Relaxed structures: HfAuAg

The outermost plane of Ag on both faces of a (110) film of HfAuAg was replaced by Cu, Cd or Hg. The film has 18 atoms in its cell. They relaxed, at the in-plane lattice that an earlier step gave it.

A (110) film of HfAuAg, about 8 Å thick, relaxed in PBEsol:
18
Lattice="8.7179 0 0 0 4.9679 0 0 0 17.968" pbc="T T F"
Au 1.46 0 6.525
Hf 4.359 0 6.507
Au 7.258 0 6.525
Hf 0 2.484 6.549
Ag 2.918 2.484 6.484
Ag 5.799 2.484 6.484
Hf 0 0 8.984
Ag 2.926 0 8.984
Ag 5.792 0 8.984
Au 1.458 2.484 8.984
Hf 4.359 2.484 8.984
Au 7.26 2.484 8.984
Au 1.46 0 11.443
Au 7.258 0 11.443
Hf 0 2.484 11.419
Hf 4.359 0 11.46
Ag 2.918 2.484 11.484
Ag 5.799 2.484 11.484

A (110) film of HfAuAg, about 8 Å thick, relaxed in r2SCAN:
18
Lattice="8.7179 0 0 0 4.9679 0 0 0 17.968" pbc="T T F"
Ag 2.919 2.484 6.449
Ag 5.798 2.484 6.449
Au 1.463 0 6.49
Hf 4.359 0 6.456
Au 7.255 0 6.49
Hf 0 2.484 6.519
Hf 0 0 8.984
Ag 2.932 0 8.984
Ag 5.785 0 8.984
Au 1.457 2.484 8.984
Hf 4.359 2.484 8.984
Au 7.261 2.484 8.984
Hf 0 2.484 11.449
Au 1.463 0 11.478
Hf 4.359 0 11.512
Au 7.255 0 11.478
Ag 2.919 2.484 11.519
Ag 5.798 2.484 11.519

A (110) film of HfAuAg, about 8 Å thick, with Cu for the outermost Ag, relaxed in PBEsol:
18
Lattice="8.7179 0 0 0 4.9679 0 0 0 18" pbc="T T F"
Au 1.499 0 6.556
Hf 4.359 0 6.553
Au 7.219 0 6.556
Hf 0 2.484 6.584
Cu 2.97 2.484 6.685
Cu 5.748 2.484 6.685
Hf 0 0 9
Ag 2.926 0 9
Ag 5.791 0 9
Au 1.475 2.484 9
Hf 4.359 2.484 9
Au 7.243 2.484 9
Cu 2.97 2.484 11.315
Cu 5.748 2.484 11.315
Au 1.499 0 11.445
Hf 4.359 0 11.447
Au 7.219 0 11.445
Hf 0 2.484 11.416

A (110) film of HfAuAg, about 8 Å thick, with Cu for the outermost Ag, relaxed in r2SCAN:
18
Lattice="8.7179 0 0 0 4.9679 0 0 0 18" pbc="T T F"
Au 1.503 0 6.523
Hf 4.359 0 6.507
Au 7.215 0 6.523
Hf 0 2.484 6.552
Cu 2.973 2.484 6.666
Cu 5.745 2.484 6.666
Hf 0 0 9
Ag 2.931 0 9
Ag 5.787 0 9
Au 1.469 2.484 9
Hf 4.359 2.484 9
Au 7.249 2.484 9
Cu 2.973 2.484 11.334
Cu 5.745 2.484 11.334
Hf 0 2.484 11.448
Au 1.503 0 11.477
Hf 4.359 0 11.493
Au 7.215 0 11.477

A (110) film of HfAuAg, about 8 Å thick, with Cd for the outermost Ag, relaxed in PBEsol:
18
Lattice="8.7179 0 0 0 4.9679 0 0 0 18" pbc="T T F"
Cd 2.874 2.484 6.041
Cd 5.844 2.484 6.041
Au 1.469 0 6.491
Au 7.249 0 6.491
Hf 0 2.484 6.628
Hf 4.359 0 6.665
Hf 0 0 9
Ag 2.855 0 9
Ag 5.863 0 9
Au 1.52 2.484 9
Hf 4.359 2.484 9
Au 7.198 2.484 9
Hf 4.359 0 11.335
Hf 0 2.484 11.372
Au 1.469 0 11.509
Au 7.249 0 11.509
Cd 2.874 2.484 11.959
Cd 5.844 2.484 11.959

A (110) film of HfAuAg, about 8 Å thick, with Cd for the outermost Ag, relaxed in r2SCAN:
18
Lattice="8.7179 0 0 0 4.9679 0 0 0 18" pbc="T T F"
Cd 2.874 2.484 5.933
Cd 5.844 2.484 5.933
Au 1.474 0 6.457
Au 7.244 0 6.457
Hf 4.359 0 6.634
Hf 0 2.484 6.605
Hf 0 0 9
Ag 2.856 0 9
Ag 5.862 0 9
Au 1.514 2.484 9
Hf 4.359 2.484 9
Au 7.204 2.484 9
Hf 4.359 0 11.366
Hf 0 2.484 11.395
Au 1.474 0 11.543
Au 7.244 0 11.543
Cd 2.874 2.484 12.067
Cd 5.844 2.484 12.067

A (110) film of HfAuAg, about 8 Å thick, with Hg for the outermost Ag, relaxed in PBEsol:
18
Lattice="8.7179 0 0 0 4.9679 0 0 0 18" pbc="T T F"
Hg 2.863 2.484 6.09
Hg 5.855 2.484 6.09
Au 1.445 0 6.504
Au 7.273 0 6.504
Hf 4.359 0 6.621
Hf 0 2.484 6.589
Hf 0 0 9
Ag 2.87 0 9
Ag 5.847 0 9
Au 1.499 2.484 9
Hf 4.359 2.484 9
Au 7.219 2.484 9
Hf 4.359 0 11.379
Hf 0 2.484 11.411
Au 1.445 0 11.496
Au 7.273 0 11.496
Hg 2.863 2.484 11.91
Hg 5.855 2.484 11.91

A (110) film of HfAuAg, about 8 Å thick, with Hg for the outermost Ag, relaxed in r2SCAN:
18
Lattice="8.7179 0 0 0 4.9679 0 0 0 18" pbc="T T F"
Hg 2.862 2.484 5.986
Hg 5.856 2.484 5.986
Au 1.448 0 6.476
Au 7.269 0 6.476
Hf 4.359 0 6.586
Hf 0 2.484 6.563
Hf 0 0 9
Ag 2.874 0 9
Ag 5.844 0 9
Au 1.496 2.484 9
Hf 4.359 2.484 9
Au 7.222 2.484 9
Hf 4.359 0 11.414
Hf 0 2.484 11.437
Au 1.448 0 11.524
Au 7.269 0 11.524
Hg 2.862 2.484 12.014
Hg 5.856 2.484 12.014
